Relaxed structures: Au2Ag3

One point defect at a time was put into Au2Ag3: Ag vacancy (site 2 of 2); Au vacancy; B interstitial. The perfect cell has 30 atoms. Its lattice was held, and the atoms relaxed.

Au2Ag3 (C2/m), relaxed in r2SCAN:
{"group": "C2/m", "cell": {"a": 9.119, "b": 4.132, "c": 6.446, "beta": 134.32}, "sites": [["Ag", "2a", 0, 0, 0], ["Ag", "4i", 0.2003, 0, 0.6005], ["Au", "4i", 0.0991, 0.5, 0.7993]]}

A neutral Ag vacancy (site 2 of 2) in Au2Ag3 (C2/m), 30-atom cell, relaxed in r2SCAN:
29
Lattice="-0.0143 6.1986 4.5593 -0.0143 -6.1986 4.5593 9.2229 0 -0.0829" pbc="T T T"
Ag 0.054 0 0.02
Au 0.943 -2.069 1.791
Au 5.489 0 1.775
Au 0.943 2.069 1.791
Au 3.658 -2.053 2.69
Au 8.308 0 2.661
Au 3.658 2.053 2.69
Ag 1.857 0 3.547
Ag 1.846 -4.159 3.645
Ag 6.43 -2.069 3.599
Ag 6.43 2.069 3.599
Ag 1.846 4.159 3.645
Ag 4.565 -4.173 4.542
Ag -0.005 -2.066 4.547
Ag 4.591 0 4.509
Ag -0.005 2.066 4.547
Ag 4.565 4.173 4.542
Ag 7.368 -4.139 5.416
Ag 2.753 -2.06 5.435
Ag 7.363 0 5.404
Ag 2.753 2.06 5.435
Ag 7.368 4.139 5.416
Au 5.511 -2.075 6.337
Au 5.511 2.075 6.337
Au 0.921 0 6.364
Au 8.27 -2.048 7.238
Au 8.27 2.048 7.238
Au 3.654 0 7.286
Ag 6.412 0 8.167

A neutral Ag vacancy (site 2 of 2) in Au2Ag3 (C2/m), 30-atom cell, relaxed in PBEsol:
29
Lattice="-0.0069 6.1262 4.5173 -0.0069 -6.1262 4.5173 9.0873 0 -0.0675" pbc="T T T"
Ag 0.052 0 0.015
Au 0.928 -2.04 1.779
Au 5.409 0 1.77
Au 0.928 2.04 1.779
Au 8.186 0 2.645
Au 3.611 -2.03 2.67
Au 3.611 2.03 2.67
Ag 1.831 0 3.524
Ag 1.825 -4.106 3.612
Ag 6.343 -2.044 3.576
Ag 6.343 2.044 3.576
Ag 1.825 4.106 3.612
Ag 4.508 -4.121 4.507
Ag 0.001 -2.041 4.504
Ag 4.529 0 4.478
Ag 0.001 2.041 4.504
Ag 4.508 4.121 4.507
Ag 7.265 -4.09 5.376
Ag 2.721 -2.036 5.392
Ag 7.262 0 5.367
Ag 2.721 2.036 5.392
Ag 7.265 4.09 5.376
Au 5.439 -2.049 6.293
Au 0.916 0 6.31
Au 5.439 2.049 6.293
Au 8.166 -2.027 7.178
Au 3.616 0 7.226
Au 8.166 2.027 7.178
Ag 6.337 0 8.101

A neutral Au vacancy in Au2Ag3 (C2/m), 30-atom cell, relaxed in r2SCAN:
29
Lattice="-0.0143 6.1986 4.5593 -0.0143 -6.1986 4.5593 9.2229 0 -0.0829" pbc="T T T"
Ag 9.215 0 -0.032
Ag 2.746 0 0.898
Au 0.912 -2.059 1.829
Au 5.567 0 1.775
Au 0.912 2.059 1.829
Au 3.675 -2.07 2.703
Au 3.675 2.07 2.703
Ag 1.823 -4.14 3.639
Ag 6.451 -2.05 3.58
Ag 1.78 0 3.608
Ag 6.451 2.05 3.58
Ag 1.823 4.14 3.639
Ag 4.605 -4.141 4.518
Ag 9.185 -2.051 4.454
Ag 4.617 0 4.5
Ag 9.185 2.051 4.454
Ag 4.605 4.141 4.518
Ag 7.39 -4.168 5.438
Ag 2.754 -2.047 5.435
Ag 7.368 0 5.378
Ag 2.754 2.047 5.435
Ag 7.39 4.168 5.438
Au 5.528 -2.069 6.322
Au 0.878 0 6.335
Au 5.528 2.069 6.322
Au 8.275 -2.077 7.23
Au 8.275 2.077 7.23
Au 3.658 0 7.266
Ag 6.448 0 8.162

A neutral Au vacancy in Au2Ag3 (C2/m), 30-atom cell, relaxed in PBEsol:
29
Lattice="-0.0069 6.1262 4.5173 -0.0069 -6.1262 4.5173 9.0873 0 -0.0675" pbc="T T T"
Ag 9.079 0 -0.017
Ag 2.712 0 0.893
Au 0.898 -2.029 1.819
Au 5.483 0 1.765
Au 0.898 2.029 1.819
Au 3.627 -2.045 2.682
Au 3.627 2.045 2.682
Ag 1.804 -4.09 3.61
Ag 6.365 -2.021 3.552
Ag 1.761 0 3.584
Ag 6.365 2.021 3.552
Ag 1.804 4.09 3.61
Ag 9.06 -2.03 4.433
Ag 9.06 2.03 4.433
Ag 4.546 -4.09 4.481
Ag 4.55 0 4.467
Ag 4.546 4.09 4.481
Ag 7.268 0 5.339
Ag 7.286 -4.113 5.394
Ag 2.718 -2.027 5.393
Ag 2.718 2.027 5.393
Ag 7.286 4.113 5.394
Au 5.454 -2.045 6.272
Au 0.879 0 6.293
Au 5.454 2.045 6.272
Au 8.166 -2.049 7.173
Au 3.62 0 7.202
Au 8.166 2.049 7.173
Ag 6.365 0 8.092

A neutral B interstitial in Au2Ag3 (C2/m), 30-atom cell, relaxed in r2SCAN:
31
Lattice="-0.0143 6.1986 4.5593 -0.0143 -6.1986 4.5593 9.2229 0 -0.0829" pbc="T T T"
Ag 9.208 0.017 -0.071
Ag 2.779 -0.032 0.853
Au 5.495 -0.006 1.744
Au 1.098 2.066 1.722
Au 0.924 -2.032 1.844
B 8.464 2.066 2.599
Au 3.669 -2.044 2.694
Au 8.27 -0.053 2.699
Au 3.72 2.066 2.71
Ag 1.836 -4.132 3.562
Ag 6.401 -2.057 3.577
Ag 6.407 2.066 3.629
Ag 1.84 0.025 3.651
Ag 1.84 4.107 3.651
Ag 4.521 -4.132 4.49
Ag 9.193 -2.083 4.488
Ag 4.6 0.007 4.513
Ag 4.6 4.126 4.513
Ag 0.051 2.066 4.732
Ag 7.222 -4.132 5.311
Ag 2.765 -2.034 5.412
Ag 7.352 -0.004 5.433
Ag 7.352 4.137 5.433
Ag 2.79 2.066 5.45
Au 5.481 -2.06 6.304
Au 5.5 2.066 6.341
Au 0.909 -0.034 6.403
Au 8.256 -2.013 7.258
Au 3.654 -0.022 7.253
Au 8.249 2.066 7.26
Ag 6.386 -0.009 8.136

A neutral B interstitial in Au2Ag3 (C2/m), 30-atom cell, relaxed in PBEsol:
31
Lattice="-0.0069 6.1262 4.5173 -0.0069 -6.1262 4.5173 9.0873 0 -0.0675" pbc="T T T"
Ag 9.079 0.016 -0.055
Ag 2.739 -0.027 0.855
Au 5.425 -0.003 1.744
Au 1.059 2.042 1.717
Au 0.918 -2.02 1.824
B 8.295 2.042 2.607
Au 3.623 -2.022 2.677
Au 8.158 -0.068 2.676
Au 3.66 2.042 2.691
Ag 1.819 -4.084 3.543
Ag 6.317 -2.037 3.556
Ag 1.818 0.021 3.615
Ag 6.306 2.042 3.607
Ag 1.818 4.063 3.615
Ag 4.469 -4.084 4.463
Ag 9.072 -2.059 4.463
Ag 4.535 0.002 4.484
Ag 4.535 4.082 4.484
Ag 0.057 2.042 4.664
Ag 7.145 -4.084 5.271
Ag 2.732 -2.015 5.373
Ag 7.251 0.004 5.384
Ag 2.757 2.042 5.406
Ag 7.251 4.08 5.384
Au 5.418 -2.04 6.261
Au 0.912 -0.022 6.341
Au 5.43 2.042 6.3
Au 8.151 -1.974 7.193
Au 3.616 -0.02 7.194
Au 8.15 2.042 7.195
Ag 6.31 -0.005 8.074
